Relaxed structures from a DFT study of interstitial Cu in LiNbO3 (R3c)

They can include metastable forms and reference structures, such as a clean host or a free molecule. Learned potentials proposed many of the starting structures, and made any amorphous part.

A periodic cell (CuLi38Nb38O114, charge +5), relaxed in r2SCAN:
191
Lattice="7.7065 10.3818 4.6279 12.8441 -1.4831 -4.6279 -5.1376 11.8649 -4.6279" pbc="T T T"
Li 7.711 10.372 -9.228
O 8.387 8.96 -7.687
O 6.14 10.514 -7.684
O 8.621 11.705 -7.669
Li 5.146 8.901 -7.007
Li 10.232 8.876 -6.955
Li 7.664 13.352 -6.941
Nb 7.754 10.43 -6.276
Nb 10.283 5.903 -6.238
Nb 2.564 10.415 -6.23
Nb 10.222 14.809 -6.229
O 12.239 3.051 -5.391
O 6.841 5.746 -5.356
O 11.978 5.732 -5.369
O 4.481 7.473 -5.366
O 9.607 7.458 -5.356
O 1.56 9.042 -5.366
O 6.743 9.017 -5.366
O 11.843 9.004 -5.368
O -0.909 10.229 -5.369
O 4.245 10.224 -5.363
O 9.395 10.188 -5.363
O 7.034 11.919 -5.364
O 12.158 11.905 -5.364
O 1.875 11.951 -5.356
O 9.298 13.461 -5.351
O 6.824 14.625 -5.38
O 11.933 14.66 -5.405
O 9.304 4.552 -5.343
Li 2.567 7.414 -5.284
O 4.139 13.466 -5.35
O 9.598 16.367 -5.335
O 11.85 17.926 -5.335
Li 10.223 2.896 -4.653
Li 7.754 7.379 -4.688
Li 12.802 7.389 -4.662
Li 0.004 11.923 -4.688
Li 5.121 11.88 -4.627
Li 10.264 11.861 -4.601
Li 7.7 16.306 -4.635
Li 12.85 16.312 -4.636
Nb 12.761 4.342 -3.988
Nb 5.277 8.936 -4.031
Nb 10.304 8.857 -3.952
Nb -0.108 9.001 -4.033
Nb -2.554 13.392 -3.952
Nb 10.258 -0.011 -3.933
Nb 7.729 4.445 -3.922
Nb 7.678 13.349 -3.904
Nb 2.557 13.371 -3.923
Nb 12.842 13.365 -3.935
Nb 10.272 17.797 -3.863
Nb 15.421 17.774 -3.904
O 8.588 -0.181 -3.061
O 10.945 1.557 -3.085
O 3.568 3.077 -3.05
O 13.838 3.081 -3.059
O 3.351 5.944 -3.095
O 13.783 5.935 -3.148
O 0.901 7.47 -3.092
O 11.321 7.495 -3.087
O -1.689 8.717 -3.051
O 8.599 8.718 -3.059
O 13.73 8.721 -3.058
O 3.447 8.829 -3.091
O 5.823 10.449 -3.05
O -1.577 11.985 -3.061
O 8.701 11.984 -3.057
O 13.856 11.987 -3.085
O 11.172 13.151 -3.058
O 3.237 14.911 -3.051
O 8.377 14.888 -3.051
O 13.528 14.898 -3.063
O -1.879 14.954 -3.089
O 6.135 16.429 -3.06
O 3.449 17.598 -3.087
O 5.828 1.545 -3.023
O 8.722 3.087 -3.048
O 6.048 4.242 -3.046
O 11.193 4.314 -3.016
O 8.374 6 -3.033
O 6.076 7.554 -3.017
O 0.691 10.385 -3.021
O 10.963 10.407 -3.042
O 16.12 10.394 -3.02
O 3.573 12.016 -3.046
O 16.292 13.147 -3.049
O 0.889 13.15 -3.033
O 6.019 13.174 -3.025
O 0.939 16.434 -3.018
O 11.26 16.438 -3
O 16.405 16.425 -3.025
O 8.603 17.625 -2.999
O 13.741 17.611 -3.049
O 10.958 19.33 -3.001
Li -0.113 5.882 -2.41
Li 5.23 5.857 -2.41
Li 2.581 10.499 -2.411
Li 10.271 14.817 -2.382
Li 7.694 19.288 -2.379
Li 7.713 1.49 -2.318
Li 10.284 5.93 -2.281
Li 7.707 10.426 -2.328
Li 12.868 10.413 -2.314
Li -0.006 14.84 -2.283
Li 5.124 14.834 -2.32
Li 15.413 14.819 -2.319
Nb 2.566 7.413 -2.226
Li 15.411 5.932 -1.856
Nb 0.03 2.886 -1.665
Nb 7.755 7.479 -1.664
Nb 10.294 11.793 -1.65
Nb -0.085 11.874 -1.666
Nb 10.268 2.937 -1.6
Nb 5.154 2.986 -1.609
Nb 18.023 7.379 -1.601
Nb 12.85 7.47 -1.6
Nb 5.107 11.868 -1.61
Nb 15.39 11.881 -1.601
Nb 2.594 16.323 -1.602
Nb 7.676 16.294 -1.602
Nb 12.873 16.297 -1.602
Nb 5.067 20.78 -1.649
O 9.615 4.514 -0.759
O 6.652 6.104 -0.759
O 11.866 6.063 -0.775
O 17.298 8.935 -0.776
O 14.389 10.503 -0.753
O 1.66 11.603 -0.764
O 17.082 11.66 -0.759
O 1.558 14.968 -0.759
O 1.901 17.879 -0.754
O 1.889 0.075 -0.735
O 4.149 1.623 -0.727
O 1.691 2.785 -0.741
O 6.815 2.816 -0.715
O 4.456 4.542 -0.741
O 9.368 7.247 -0.736
O 14.512 7.233 -0.707
O 12.144 8.943 -0.722
O 7.013 8.968 -0.739
O 4.112 10.486 -0.741
O 9.263 10.496 -0.735
O 19.572 10.507 -0.735
O 6.792 11.678 -0.73
O 11.944 11.676 -0.737
O 4.426 13.393 -0.716
O 9.575 13.377 -0.74
O 14.729 13.407 -0.721
O 6.691 14.929 -0.728
O 11.869 14.937 -0.736
O 4.246 16.134 -0.723
O 9.368 16.11 -0.739
O 7 17.845 -0.736
O 4.139 19.411 -0.737
O 1.673 20.602 -0.725
O 1.756 6.168 -0.641
O 4.053 7.334 -0.641
O 1.893 8.742 -0.641
Li 7.649 13.321 -0.06
Li 2.608 4.425 -0.035
Li 7.788 4.444 -0.028
Li 5.134 8.945 -0.034
Li 10.277 8.907 0.029
Li 15.407 8.903 -0.007
Li 12.863 13.349 0.001
Li 2.532 13.424 -0.027
Li 5.127 17.776 0.001
Cu 2.567 7.415 0.484
Nb 5.268 5.915 0.64
Nb 2.515 10.504 0.639
Nb 10.235 14.684 0.594
Nb 10.289 5.923 0.694
Nb 7.654 10.373 0.675
Nb 12.857 10.402 0.725
Nb 5.12 14.809 0.705
O 3.379 6.006 1.481
O 3.384 8.823 1.479
O 5.966 10.177 1.541
O 5.824 7.477 1.567
O 10.939 7.476 1.571
O 8.669 9.031 1.587
O 13.839 9.028 1.579
O 11.164 10.2 1.571
O 8.386 11.923 1.565
O 6.145 13.476 1.595
O 8.639 14.686 1.608
O 5.786 16.367 1.581
Li 7.72 7.377 2.313
Li 10.311 11.838 2.3
Li 5.13 11.856 2.346

A periodic cell (CuLi38Nb38O114, charge +4, atomic moments summing to 0.9 μB), relaxed in r2SCAN:
191
Lattice="7.7065 10.3818 4.6279 12.8441 -1.4831 -4.6279 -5.1376 11.8649 -4.6279" pbc="T T T"
Li 7.711 10.368 -9.236
O 8.387 8.96 -7.686
O 6.139 10.512 -7.676
O 8.624 11.698 -7.663
Li 5.146 8.899 -6.986
Li 10.247 8.889 -6.952
Li 7.678 13.342 -6.939
Nb 7.748 10.415 -6.268
Nb 10.282 5.905 -6.245
Nb 2.566 10.411 -6.232
Nb 10.234 14.811 -6.236
O 12.203 3.031 -5.387
O 9.3 4.553 -5.352
O 6.838 5.747 -5.357
O 11.969 5.734 -5.375
O 4.475 7.469 -5.372
O 9.603 7.457 -5.356
O 1.56 9.035 -5.378
O 6.733 9.018 -5.359
O 11.843 8.998 -5.373
O -0.902 10.228 -5.377
O 4.241 10.215 -5.359
O 9.394 10.184 -5.361
O 1.877 11.946 -5.356
O 7.036 11.918 -5.365
O 12.168 11.899 -5.362
O 4.146 13.468 -5.352
O 9.298 13.467 -5.355
O 6.827 14.627 -5.377
O 11.939 14.654 -5.404
O 9.605 16.365 -5.336
O 11.856 17.924 -5.325
Li 2.565 7.412 -5.182
Li 7.741 7.384 -4.671
Li 12.824 7.386 -4.665
Li 0.005 11.919 -4.664
Li 10.24 2.914 -4.645
Li 5.127 11.873 -4.626
Li 10.273 11.856 -4.616
Li 7.707 16.306 -4.637
Li 12.849 16.308 -4.636
Nb 12.787 4.339 -3.997
Nb 10.305 8.848 -3.956
Nb 5.248 8.922 -4.008
Nb -0.104 8.999 -4.033
Nb 10.264 -0.009 -3.926
Nb 7.728 4.445 -3.923
Nb 7.687 13.345 -3.907
Nb -2.546 13.375 -3.939
Nb 2.563 13.362 -3.923
Nb 12.849 13.357 -3.936
Nb 10.274 17.792 -3.856
Nb 15.412 17.782 -3.915
O 8.595 -0.178 -3.051
O 10.955 1.556 -3.078
O 3.567 3.075 -3.052
O 8.725 3.086 -3.051
O 13.839 3.065 -3.065
O 3.346 5.941 -3.109
O 13.78 5.918 -3.147
O 0.908 7.475 -3.119
O 11.323 7.489 -3.089
O -1.686 8.721 -3.055
O 8.602 8.708 -3.058
O 13.742 8.708 -3.057
O 3.448 8.794 -3.075
O -1.562 11.985 -3.059
O 8.705 11.979 -3.061
O 13.858 11.984 -3.079
O 11.174 13.147 -3.063
O -1.876 14.944 -3.086
O 8.38 14.883 -3.05
O 13.53 14.892 -3.063
O 6.131 16.424 -3.061
O 3.451 17.599 -3.084
O 5.831 1.543 -3.032
O 6.049 4.245 -3.045
O 11.203 4.304 -3.027
O 8.379 5.992 -3.034
O 6.09 7.539 -3.03
O 0.698 10.39 -3.032
O 5.822 10.438 -3.049
O 10.968 10.4 -3.044
O 16.121 10.418 -3.026
O 3.573 12.004 -3.046
O 0.899 13.149 -3.032
O 6.023 13.166 -3.031
O 16.299 13.157 -3.042
O 3.244 14.902 -3.049
O 0.942 16.433 -3.02
O 11.261 16.428 -3.008
O 16.41 16.429 -3.042
O 8.597 17.621 -3.009
O 13.742 17.609 -3.046
O 10.962 19.331 -3.007
Li -0.09 5.886 -2.371
Li 5.22 5.856 -2.396
Li 2.594 10.471 -2.374
Li 10.275 14.811 -2.373
Li 7.696 19.282 -2.375
Li 7.716 1.494 -2.313
Li 10.287 5.923 -2.293
Li 7.71 10.412 -2.328
Li 12.875 10.395 -2.32
Li -0.005 14.827 -2.29
Li 5.127 14.828 -2.314
Li 15.416 14.825 -2.322
Nb 2.54 7.375 -2.175
Li 15.429 5.937 -1.858
Nb 0.024 2.897 -1.653
Nb 7.749 7.468 -1.655
Nb 10.299 11.789 -1.656
Nb 5.069 20.774 -1.655
Nb 10.278 2.94 -1.606
Nb 5.154 2.981 -1.607
Nb 17.998 7.397 -1.6
Nb 12.854 7.453 -1.605
Nb -0.038 11.861 -1.64
Nb 5.114 11.865 -1.61
Nb 15.398 11.881 -1.599
Nb 2.592 16.315 -1.603
Nb 7.677 16.294 -1.603
Nb 12.87 16.292 -1.604
O 9.616 4.51 -0.758
O 6.65 6.101 -0.756
O 11.866 6.054 -0.773
O 14.399 10.502 -0.751
O 1.67 11.583 -0.752
O 1.568 14.959 -0.753
O 1.896 0.068 -0.734
O 4.15 1.62 -0.728
O 1.686 2.774 -0.744
O 6.82 2.81 -0.718
O 4.459 4.534 -0.747
O 1.673 6.078 -0.743
O 9.369 7.24 -0.734
O 14.516 7.224 -0.707
O 12.158 8.935 -0.727
O 17.303 8.949 -0.749
O 7.012 8.964 -0.741
O 4.12 10.485 -0.742
O 9.272 10.491 -0.743
O 19.569 10.502 -0.732
O 6.801 11.676 -0.734
O 11.95 11.673 -0.741
O 17.083 11.667 -0.746
O 4.431 13.391 -0.719
O 9.58 13.373 -0.745
O 14.728 13.408 -0.723
O 6.694 14.928 -0.732
O 11.865 14.931 -0.744
O 4.249 16.13 -0.725
O 9.37 16.108 -0.745
O 7 17.847 -0.745
O 1.901 17.867 -0.75
O 4.146 19.406 -0.742
O 1.674 20.587 -0.736
O 4.048 7.304 -0.629
O 1.91 8.725 -0.625
Li 2.597 4.42 -0.064
Li 7.769 4.448 -0.032
Li 5.127 8.928 -0.024
Li 10.281 8.9 0.021
Li 15.407 8.899 -0.004
Li 7.657 13.323 -0.043
Li 12.864 13.346 0.001
Li 2.54 13.381 -0.017
Li 5.124 17.777 0
Cu 2.564 7.383 0.498
Nb 10.236 14.687 0.599
Nb 5.25 5.923 0.652
Nb 10.286 5.917 0.693
Nb 7.663 10.378 0.677
Nb 12.859 10.398 0.72
Nb 2.562 10.454 0.689
Nb 5.126 14.81 0.709
O 3.376 5.977 1.49
O 5.825 7.476 1.57
O 10.945 7.471 1.566
O 3.476 8.92 1.561
O 8.679 9.025 1.582
O 13.843 9.026 1.575
O 5.995 10.193 1.558
O 11.168 10.2 1.566
O 8.39 11.922 1.564
O 6.141 13.465 1.587
O 8.625 14.672 1.592
O 5.801 16.365 1.581
Li 7.709 7.388 2.319
Li 10.305 11.84 2.311
Li 5.138 11.865 2.346

A periodic cell (CuLi16Nb16O48, charge +3, atomic moments summing to 1.8 μB), relaxed in r2SCAN:
81
Lattice="-5.1376 -8.8986 0 -10.2753 0 0 -5.1376 -2.9662 -9.2559" pbc="T T T"
Li -15.377 -2.988 -9.237
Nb -10.221 -5.965 -9.015
Nb -17.991 -10.439 -8.557
Nb -12.757 -10.418 -8.56
Nb -15.4 -5.904 -8.558
O -14.493 -10.657 -7.694
O -9.382 -10.589 -7.684
O -17.323 -8.83 -7.694
O -14.332 -7.285 -7.693
O -6.771 -6.13 -7.658
O -14.69 -4.392 -7.681
O -6.678 -2.894 -7.675
O -12.128 -8.893 -7.647
O -9.338 -7.231 -7.639
O -11.797 -6.118 -7.631
O -9.613 -4.545 -7.636
O -11.848 -2.856 -7.645
Li -15.391 -8.917 -7.072
Li -10.249 -8.94 -6.974
Li -12.819 -4.463 -6.985
Li -7.683 -4.48 -6.975
Cu -10.256 -5.957 -6.392
Nb -7.63 -7.501 -6.271
Nb -12.892 -7.446 -6.279
Nb -10.219 -2.909 -6.281
Nb -5.114 -2.992 -6.237
O -16.09 -10.345 -5.358
O -10.909 -10.318 -5.378
O -13.805 -8.827 -5.365
O -8.654 -8.796 -5.36
O -16.261 -7.605 -5.36
O -11.084 -7.47 -5.401
O -13.498 -5.922 -5.355
O -8.52 -5.924 -5.41
O -11.144 -4.478 -5.41
O -6.136 -4.35 -5.373
O -13.704 -3.205 -5.368
O -8.594 -3.172 -5.358
Li -15.4 -5.916 -4.662
Li -12.84 -1.544 -4.673
Li -7.632 -1.518 -4.665
Li -10.241 -5.962 -4.138
Nb -15.37 -8.919 -3.961
Nb -10.233 -8.91 -3.931
Nb -12.808 -4.488 -3.932
Nb -7.691 -4.464 -3.932
O -11.932 -9.095 -3.105
O -6.778 -9.087 -3.054
O -6.689 -5.85 -3.103
O -4.207 -4.678 -3.063
O -12.118 -2.93 -3.107
O -7.011 -2.93 -3.065
O -4.11 -1.369 -3.059
O -14.685 -7.398 -3.044
O -9.585 -7.384 -2.997
O -11.813 -5.814 -2.993
O -9.337 -4.677 -2.996
O -9.271 -1.394 -3.049
Li -5.101 -2.988 -2.702
Li -12.767 -7.431 -2.327
Li -7.704 -7.395 -2.335
Li -10.261 -3.038 -2.336
Nb -5.096 -6.029 -1.678
Nb -7.749 -1.485 -1.675
Nb -2.477 -1.44 -1.69
Nb -10.249 -5.959 -1.521
O -6.117 -7.342 -0.754
O -5.879 -4.443 -0.792
O -3.475 -2.929 -0.807
O -5.988 -1.623 -0.793
O -8.359 -8.917 -0.719
O -13.502 -8.845 -0.75
O -11.265 -7.316 -0.69
O -8.566 -6.164 -0.688
O -13.757 -6.115 -0.716
O -10.908 -4.4 -0.69
O -8.638 -2.841 -0.724
O -11.125 -1.693 -0.745
Li -10.252 -8.863 -0.038
Li -12.751 -4.51 -0.021
Li -7.742 -4.502 -0.042

A periodic cell (CuLi16Nb16O48, charge +3, atomic moments summing to 1.9 μB), relaxed in r2SCAN:
81
Lattice="-5.1376 -8.8986 0 -10.2753 0 0 -5.1376 -2.9662 -9.2559" pbc="T T T"
Li -15.394 -11.855 -9.229
Li -12.857 -7.414 -9.225
Li -7.673 -7.373 -9.222
Li -15.375 -2.986 -9.222
Nb -15.376 -5.92 -8.779
Nb -17.928 -10.369 -8.494
Nb -12.838 -10.409 -8.496
Nb -10.286 -5.9 -8.493
O -6.722 -6.164 -7.653
O -14.522 -10.567 -7.616
O -9.355 -10.601 -7.621
O -17.252 -8.87 -7.57
O -12.176 -8.835 -7.618
O -9.255 -7.264 -7.617
O -14.414 -7.209 -7.648
O -11.936 -6.075 -7.582
O -14.788 -4.444 -7.65
O -9.567 -4.375 -7.611
O -11.829 -2.857 -7.611
O -6.738 -2.858 -7.574
Li -15.356 -8.867 -7.012
Li -7.683 -4.504 -7.011
Li -12.872 -4.421 -6.986
Li -10.252 -8.891 -6.912
Li -15.418 -5.944 -6.362
Nb -12.835 -7.456 -6.236
Nb -7.728 -7.379 -6.245
Nb -10.26 -2.959 -6.233
Nb -5.09 -2.934 -6.235
O -16.094 -10.308 -5.317
O -10.939 -10.341 -5.319
O -13.853 -8.765 -5.334
O -8.688 -8.757 -5.332
O -11.182 -7.592 -5.312
O -16.239 -7.403 -5.277
O -13.705 -5.915 -5.28
O -8.355 -5.851 -5.337
O -5.986 -4.473 -5.286
O -11.264 -4.343 -5.324
O -13.725 -3.175 -5.329
O -8.573 -3.135 -5.309
Li -7.729 -10.37 -4.623
Li -12.807 -10.338 -4.613
Li -10.245 -5.959 -4.61
Cu -5.123 -5.927 -4.19
Nb -15.441 -8.972 -3.918
Nb -10.244 -8.886 -3.916
Nb -12.735 -4.435 -3.922
Nb -7.737 -4.367 -3.917
O -11.939 -9.085 -3.026
O -6.826 -9.067 -3.039
O -9.575 -7.354 -3.012
O -14.75 -7.322 -2.989
O -11.829 -5.827 -3.033
O -6.655 -5.79 -2.987
O -4.235 -4.674 -2.989
O -9.339 -4.644 -3.007
O -12.165 -2.922 -3.005
O -6.99 -2.892 -3.028
O -4.132 -1.363 -3.019
O -9.28 -1.328 -2.998
Li -10.259 -2.964 -2.37
Li -12.823 -7.407 -2.325
Li -7.672 -7.409 -2.305
Li -5.13 -2.98 -2.313
Nb -10.246 -5.985 -1.582
Nb -2.623 -1.465 -1.588
Nb -7.641 -1.417 -1.594
Nb -5.12 -5.925 -1.405
O -10.973 -4.407 -0.767
O -8.663 -2.856 -0.777
O -11.165 -1.633 -0.761
O -13.507 -8.829 -0.69
O -8.384 -8.827 -0.68
O -11.259 -7.311 -0.681
O -8.591 -6.12 -0.677
O -3.565 -2.834 -0.691
O -6.011 -1.649 -0.667
O -6.103 -7.322 -0.625
O -13.705 -6.073 -0.612
O -5.839 -4.38 -0.631

A periodic cell (CuLi16Nb16O48, charge +5), relaxed in r2SCAN:
81
Lattice="-5.1376 -8.8986 0 -10.2753 0 0 -5.1376 -2.9662 -9.2559" pbc="T T T"
Li -12.915 -7.423 -9.244
Li -7.654 -7.337 -9.237
Li -15.351 -3.03 -9.233
Cu -10.256 -2.958 -8.784
Nb -12.661 -10.378 -8.593
Nb -18.031 -10.23 -8.58
Nb -10.357 -6.064 -8.577
Nb -15.391 -5.926 -8.522
O -14.541 -10.655 -7.643
O -9.294 -10.593 -7.614
O -12.195 -8.875 -7.616
O -17.271 -8.808 -7.637
O -14.411 -7.302 -7.632
O -9.29 -7.22 -7.601
O -11.978 -6.099 -7.643
O -6.81 -6.111 -7.643
O -14.709 -4.391 -7.631
O -9.633 -4.302 -7.64
O -6.678 -2.865 -7.646
O -11.726 -2.825 -7.64
Li -7.71 -4.436 -7.102
Li -10.257 -8.904 -6.973
Li -12.829 -4.456 -6.968
Li -15.422 -8.901 -6.949
Nb -12.918 -7.42 -6.203
Nb -7.649 -7.329 -6.201
Nb -5.092 -3.035 -6.201
Nb -10.255 -2.962 -5.967
O -10.955 -10.348 -5.392
O -8.667 -8.77 -5.399
O -11.176 -7.583 -5.39
O -13.867 -8.79 -5.314
O -16.298 -7.579 -5.261
O -13.515 -5.88 -5.269
O -8.373 -5.841 -5.293
O -6.097 -4.346 -5.265
O -13.701 -3.178 -5.306
O -16.14 -10.316 -5.234
O -11.208 -4.379 -5.217
O -8.554 -3.074 -5.215
Li -12.8 -10.316 -4.592
Li -10.222 -5.99 -4.617
Li -15.388 -5.942 -4.621
Li -2.622 -1.49 -4.63
Nb -10.252 -8.894 -4.159
Nb -15.459 -8.863 -3.858
Nb -12.831 -4.518 -3.87
Nb -7.621 -4.405 -3.876
O -11.855 -9.144 -3.019
O -9.678 -7.4 -3.018
O -14.708 -7.337 -2.977
O -6.69 -5.811 -2.961
O -9.337 -4.653 -2.965
O -4.239 -4.631 -2.966
O -12.176 -2.912 -2.974
O -9.265 -1.321 -2.96
O -4.122 -1.259 -3.014
O -6.804 -9.016 -2.9
O -11.885 -5.832 -2.892
O -6.962 -2.927 -2.905
Li -7.772 -7.379 -2.527
Li -5.055 -2.915 -2.453
Li -12.826 -7.501 -2.445
Li -10.255 -2.962 -2.254
Li -10.276 -8.879 -1.74
Nb -10.176 -5.863 -1.638
Nb -5.12 -5.929 -1.65
Nb -2.555 -1.585 -1.638
Nb -7.771 -1.43 -1.626
O -13.471 -8.791 -0.713
O -6.078 -7.324 -0.671
O -8.57 -6.166 -0.699
O -13.702 -6.073 -0.676
O -10.92 -4.423 -0.674
O -5.844 -4.386 -0.679
O -8.679 -2.806 -0.681
O -3.606 -2.822 -0.696
O -11.202 -1.67 -0.667
O -8.644 -8.891 -0.57
O -11.073 -7.498 -0.584
O -5.932 -1.398 -0.574

A periodic cell (CuLi38Nb38O114, charge +5), relaxed in r2SCAN:
191
Lattice="7.7065 10.3818 4.6279 12.8441 -1.4831 -4.6279 -5.1376 11.8649 -4.6279" pbc="T T T"
O 8.411 8.96 -7.685
O 6.132 10.498 -7.697
O 8.592 11.677 -7.692
Li 10.267 8.921 -6.963
Li 7.723 13.343 -6.961
Li 5.129 8.901 -6.924
Nb 2.6 10.448 -6.297
Nb 7.721 10.374 -6.246
Nb 10.28 14.83 -6.219
Nb 10.272 5.932 -6.077
O 12.156 3.059 -5.394
O 9.289 4.529 -5.353
O 6.841 5.74 -5.396
O 11.979 5.785 -5.354
O 4.483 7.479 -5.372
O 9.548 7.486 -5.354
O 1.556 8.963 -5.404
O 6.706 9.039 -5.374
O 11.818 9.002 -5.397
O -0.887 10.179 -5.376
O 4.225 10.201 -5.362
O 9.385 10.219 -5.368
O 7.012 11.931 -5.366
O 4.127 13.473 -5.366
O 11.971 14.639 -5.372
O 6.794 14.658 -5.357
O 1.876 11.899 -5.342
O 12.169 11.929 -5.348
O 9.28 13.472 -5.346
O 9.603 16.368 -5.337
O 11.872 17.925 -5.344
Li 2.622 7.368 -4.656
Li 7.703 16.305 -4.679
Li 10.28 2.945 -4.635
Li 7.679 7.421 -4.636
Li 12.855 7.435 -4.64
Li -0.018 11.895 -4.615
Li 5.114 11.874 -4.645
Li 10.282 11.877 -4.614
Li 12.827 16.288 -4.617
Nb 10.298 -0.012 -3.954
Nb 0.169 8.908 -4.042
Nb 5.109 8.88 -3.954
Nb 7.688 13.286 -3.971
Nb 15.315 17.943 -4.038
Nb 7.674 4.433 -3.905
Nb 12.868 4.433 -3.906
Nb 10.27 8.932 -3.905
Nb -2.562 13.349 -3.911
Nb 2.569 13.36 -3.903
Nb 12.833 13.358 -3.911
Nb 10.261 17.793 -3.905
O 10.956 1.536 -3.058
O 8.684 3.072 -3.065
O 11.173 4.259 -3.072
O 3.236 6.001 -3.066
O 8.372 5.99 -3.075
O 13.542 5.988 -3.064
O 0.975 7.515 -3.054
O 6.123 7.539 -3.06
O 11.269 7.55 -3.074
O -1.728 8.63 -3.12
O 3.452 8.721 -3.069
O 8.587 8.741 -3.066
O 13.735 8.725 -3.061
O 16.093 10.447 -3.068
O -1.561 11.971 -3.059
O 13.844 11.991 -3.064
O 6.028 13.171 -3.055
O 16.288 13.19 -3.056
O 13.529 14.914 -3.058
O 16.504 16.439 -3.122
O 6.101 16.523 -3.067
O 3.545 17.603 -3.066
O 8.592 -0.183 -3.042
O 5.81 1.54 -3.037
O 3.543 3.094 -3.031
O 13.852 3.074 -3.037
O 6.004 4.263 -3.038
O 0.651 10.39 -3.041
O 5.817 10.447 -3.043
O 10.958 10.464 -3.038
O 3.557 11.99 -3.049
O 8.695 11.994 -3.036
O 0.892 13.151 -3.037
O 11.174 13.18 -3.033
O -1.886 14.877 -3.034
O 3.278 14.893 -3.007
O 8.357 14.896 -3.044
O 11.28 16.448 -3.035
O 1.011 16.46 -3.045
O 8.58 17.644 -3.008
O 13.79 17.62 -3.04
O 10.953 19.336 -3.05
Li 10.272 5.933 -2.475
Li 5.179 14.832 -2.507
Li 7.676 19.317 -2.547
Li 0.006 5.927 -2.362
Li 7.7 1.505 -2.304
Li 5.118 5.921 -2.334
Li 15.392 5.92 -2.305
Li 2.57 10.386 -2.296
Li 7.723 10.374 -2.303
Li 12.836 10.403 -2.334
Li -0.018 14.823 -2.316
Li 10.289 14.821 -2.317
Li 15.393 14.816 -2.336
Li 5.132 17.805 -1.821
Nb 10.284 2.919 -1.654
Nb 7.659 7.431 -1.653
Nb 12.875 7.448 -1.653
Nb 17.903 7.415 -1.668
Nb 5.177 11.799 -1.667
Nb 7.723 16.21 -1.705
Nb 2.464 16.35 -1.704
Nb 0.022 2.992 -1.602
Nb 5.129 2.96 -1.59
Nb 2.548 7.403 -1.618
Nb -0.038 11.876 -1.603
Nb 10.267 11.873 -1.591
Nb 15.408 11.885 -1.618
Nb 12.849 16.279 -1.602
O 9.546 4.5 -0.818
O 11.877 6.022 -0.816
O 9.395 7.279 -0.819
O 4.411 13.449 -0.774
O 6.679 14.958 -0.754
O 1.902 17.882 -0.756
O 1.73 20.598 -0.774
O 1.885 0.002 -0.724
O 4.117 1.593 -0.744
O 1.673 2.778 -0.72
O 6.799 2.78 -0.708
O 4.452 4.506 -0.719
O 1.588 6.042 -0.73
O 6.724 6.066 -0.73
O 4.253 7.241 -0.741
O 14.52 7.225 -0.737
O 12.162 8.94 -0.727
O 17.306 8.945 -0.733
O 1.901 8.951 -0.745
O 7.032 8.969 -0.738
O 4.147 10.52 -0.733
O 9.277 10.518 -0.706
O 14.414 10.494 -0.737
O 19.535 10.531 -0.744
O 1.66 11.658 -0.746
O 6.795 11.706 -0.715
O 11.945 11.689 -0.719
O 17.071 11.675 -0.744
O 9.59 13.435 -0.744
O 14.711 13.406 -0.739
O 1.621 14.985 -0.723
O 11.837 14.962 -0.718
O 9.327 16.165 -0.724
O 4.336 16.39 -0.665
O 6.752 17.81 -0.661
O 4.315 19.193 -0.662
Li 0.01 0.073 -0.026
Li 2.571 4.435 0.017
Li 7.694 4.456 -0.046
Li 5.151 8.913 -0.017
Li 10.282 8.902 -0.046
Li 15.413 8.879 -0.016
Li 2.495 13.324 -0.026
Li 7.734 13.35 0.013
Li 12.826 13.354 0.015
Nb 10.269 5.931 0.415
Cu 5.134 17.798 0.379
Nb 5.054 14.677 0.587
Nb 5.087 5.978 0.655
Nb 2.562 10.412 0.674
Nb 7.712 10.374 0.726
Nb 12.9 10.402 0.656
Nb 10.265 14.821 0.716
O 5.763 16.459 1.506
O 3.465 5.751 1.591
O 10.897 7.409 1.562
O 5.816 7.474 1.57
O 3.564 9.02 1.586
O 8.682 8.993 1.623
O 13.832 9.023 1.573
O 6.031 10.205 1.58
O 11.174 10.176 1.586
O 8.369 11.932 1.592
O 6.098 13.522 1.589
O 8.569 14.648 1.568
Li 7.678 7.378 2.127
Li 5.136 11.862 2.332
Li 10.27 11.884 2.314
Nb 10.355 8.969 2.924
